Relaxed structures: Au2HgSiSeTe3

In Au2HgSiSeTe3, every Hg atom was replaced by Mg, Zn or Cd. Each began in the structure of Au2HgSiSeTe3, and the atoms and the lattice relaxed within its symmetry.

Au2ZnSiSeTe3 (P1), relaxed in r2SCAN (VASP):
16
Lattice="-0.0432 -4.5698 5.6757 0.1021 4.4862 5.6249 -9.2485 -0.1361 0.0479" pbc="T T T"
Zn -7.873 -0.049 2.223
Si -2.628 0.217 3.088
Te -0.346 -0.11 4.254
Se -4.294 0.312 4.722
Au -8.891 2.241 4.91
Au -5.497 -3.217 5.736
Si -4.497 2.444 5.714
Au -0.195 -2.616 6.37
Te -6.829 2.169 6.857
Te -2.789 -2.462 7.084
Te -7.069 -2.211 7.475
Te -2.683 2.432 7.543
Zn -0.952 -1.263 8.488
Au -6.627 0.392 8.91
Te -4.127 -0.282 9.719
Se -9.017 0.142 9.883

Au2CdSiSeTe3 (P1), relaxed in r2SCAN (VASP):
16
Lattice="0.1453 -4.9293 5.3796 0.1666 4.8135 5.3226 -9.5286 -0.0025 -0.1582" pbc="T T T"
Cd -7.849 0.237 1.572
Si -2.44 0.22 2.809
Te -0.173 -0.157 3.94
Au -9.119 2.334 4.296
Se -4.083 0.352 4.461
Au -5.629 -3.61 5.122
Si -4.308 2.477 5.396
Te -6.741 2.386 6.201
Au 0.035 -2.238 6.283
Te -2.527 -2.883 6.456
Te -6.931 -1.958 6.643
Te -2.498 2.653 7.194
Au -7.371 0.884 8.193
Cd -1.444 -1.068 8.491
Te -4.21 -0.611 9.057
Se -8.996 -0.089 9.763
